Computed properties of SrHfS3 (P4mm)

This crystal was derived from SrHfO3 (P4mm) by replacing O by S.

How was it computed?
The geometry is from PBEsol (GPAW, 800 eV cutoff) under symmetry constraints. Single-point runs followed with the hybrid HSE06@PBE (GPAW). Values from the machine-learned potential SevenNet-l3i5+D3(BJ) follow a separate relaxation.

Computing times, on virtual CPUs of a shared server
Method | k-points | One run
PBEsol (GPAW) | 5×5×5 | 58 s on 2 CPUs
r2SCAN (VASP) | 5×5×5 | not given
HSE06@PBE (GPAW) | 3×3×3 | 36 s on 2 CPUs
SevenNet-l3i5+D3(BJ) | n/a | under 1 s on 1 CPU
One run is the wall time to compute the 5-atom cell from scratch, at fixed geometry with those k-points, plus any analysis of its bands, orbitals and charges, which differs between methods.

A machine-learned potential finds that this structure, once disturbed, distorts and gains at least 115 meV per atom. The HSE06@PBE k-mesh misses a band edge, which was reached by a step of 0.51 eV along the PBEsol bands. The formation energy's elemental references include the S8 molecule.

What does the calculation predict?
Property | PBEsol | HSE06@PBE | SevenNet-l3i5+D3(BJ)
Band gap (eV) | 0.57 | 1.65 | n/a
Formation energy (eV/atom) | −1.741 | n/a | −1.841
Volume per atom (Å³) | 24.26 | n/a | 24.25
Harmonic-mean electron mass (m_e) | 0.238 | n/a | n/a

In PBEsol the gap is indirect; the valence edge is mainly S p; the conduction edge is mainly Hf d.

What has been measured?
A sample of this composition has been made, with a cell that fits Pnma (Reddy et al., 2026).

What is known of its stability?
At 0 K, SevenNet-l3i5+D3(BJ) finds a vibration that is very soft or unstable.

Where are the atoms?
data_SrHfS3
_symmetry_space_group_name_H-M 'P4mm'
_symmetry_Int_Tables_number 99
_cell_length_a 4.92
_cell_length_b 4.92
_cell_length_c 5.01
_cell_angle_alpha 90
_cell_angle_beta 90
_cell_angle_gamma 90
loop_
_atom_site_label
_atom_site_fract_x
_atom_site_fract_y
_atom_site_fract_z
S1 0 0.5 0.9465
S2 0 0 0.4765
Sr1 0.5 0.5 0.5754
Hf1 0 0 0.9991